Relaxed structures: InN

A uniaxial stress strained InN along [001]. Positive strain is tensile. The atoms and the rest of the lattice relaxed, so that the only stress is the imposed one.

InN (Fm-3m), -1.6% uniaxial strain along [001], relaxed in PBE (VASP):
{"group": "I4/mmm", "cell": {"a": 3.347, "c": 4.633}, "sites": [["In", "2a", 0, 0, 0], ["N", "2b", 0, 0, 0.5]]}

InN (Fm-3m), -0.8% uniaxial strain along [001], relaxed in PBE (VASP):
{"group": "I4/mmm", "cell": {"a": 3.338, "c": 4.671}, "sites": [["In", "2a", 0, 0, 0], ["N", "2b", 0, 0, 0.5]]}

InN (Fm-3m), +0.8% uniaxial strain along [001], relaxed in PBE (VASP):
{"group": "I4/mmm", "cell": {"a": 3.321, "c": 4.746}, "sites": [["In", "2a", 0, 0, 0], ["N", "2b", 0, 0, 0.5]]}

InN (Fm-3m), +1.6% uniaxial strain along [001], relaxed in PBE (VASP):
{"group": "I4/mmm", "cell": {"a": 3.314, "c": 4.784}, "sites": [["In", "2a", 0, 0, 0], ["N", "2b", 0, 0, 0.5]]}

InN (Fm-3m), +1.6% uniaxial strain along [001], other dimensions held, relaxed in PBE (VASP):
{"group": "I4/mmm", "cell": {"a": 3.329, "c": 4.784}, "sites": [["In", "2a", 0, 0, 0], ["N", "2b", 0, 0, 0.5]]}
